Tb5Fe4Sb4 (R3m)

The starting structure is that of Ti5Fe4Sb4 (R3m), with Ti replaced by Tb.

VASP relaxed the atoms and the lattice in PBE, with PBE PAW potentials (Fe_pv, Sb, Tb_3), a 520 eV cutoff, Gaussian smearing of 0.1 eV and 7×7×7 k-points along the computed cell's own vectors. The spins are collinear and spin–orbit coupling is left out, so no moment has an orbital part. An atom's moment is the part within a sphere round it, so the atoms' moments needn't add up to the cell's. In a test, such moments on V to Ni lay typically 0.2 to 0.4 μB from measured ordered moments. In a test, a search of spin orders like the one below ended with antiparallel spins for three in four known antiferromagnets, and with parallel ones for seven in eight ferromagnets.

Computing times, on virtual CPUs of a shared server
Method | k-points | Work | Runs | Total CPU time
PBE (VASP) | 7×7×7 | 1 cell of 13 atoms, relaxed | 9 | 38 h
A total includes any relaxation, mostly from another method's geometry, and further runs for band edges, spin states, other properties or references, whose cells and meshes can differ.

A machine-learned potential finds that the relaxed structure, once disturbed, distorts and gains about 39 meV per atom or more. The 4f electrons of Tb are frozen in the core, as in Tb³⁺, so no computed moment includes theirs. By Hund's rules the free ion has 9 μB, from spin and orbit together, and a crystal's field can lower that. The PBE formation energy is against the pure elements, each relaxed by the same method, and has no fitted corrections. In a test on known compounds, such values lay typically 0.05 eV per atom from measured enthalpies, and over 0.18 in one case of ten. It doesn't show whether the crystal is stable against other compounds.

Property | Method and value
Net spin moment of the 13-atom cell, without the 4f electrons of Tb | PBE gives 6.62 μB
Formation energy | PBE gives −0.320 eV/atom
Volume | PBE gives 22.55 Å³ per atom

In PBE the state given has parallel spins, and no gap or one of under 0.1 eV. Its spins started with sizes of 3 μB on Fe. The crystal was first relaxed from a start with parallel spins, and two other patterns of signs were then tried at that geometry. The first state is the one given. The nearest other had antiparallel spins that cancel, and lay 15 meV per atom of Fe above it. An order that wasn't tried may lie lower. The relaxation kept the symmetry of the atoms and their starting spins. Any distortions of under 0.02 Å were then averaged out.

The crystal is trigonal, R3m (No. 160, hexagonal axes), with a = 4.527 Å, c = 49.549 Å. These and the sites are of the conventional cell, and the computed one has 13 atoms.

Element | Site | Position | Spin moment in PBE, without the 4f electrons of Tb (μB)
Fe | 3a | 0, 0, 0.5028 | 1.66
Fe | 3a | 0, 0, 0.2460 | 1.71
Fe | 3a | 0, 0, 0.0066 | 1.92
Fe | 3a | 0, 0, 0.7578 | 1.80
Sb | 3a | 0, 0, 0.6699 | 0.01
Sb | 3a | 0, 0, 0.4472 | 0.01
Sb | 3a | 0, 0, 0.1874 | 0.00
Sb | 3a | 0, 0, 0.9284 | 0.02
Tb | 3a | 0, 0, 0.5583 | 0.08
Tb | 3a | 0, 0, 0.3008 | −0.11
Tb | 3a | 0, 0, 0.0803 | −0.11
Tb | 3a | 0, 0, 0.8169 | 0.05
Tb | 3a | 0, 0, 0.3727 | −0.32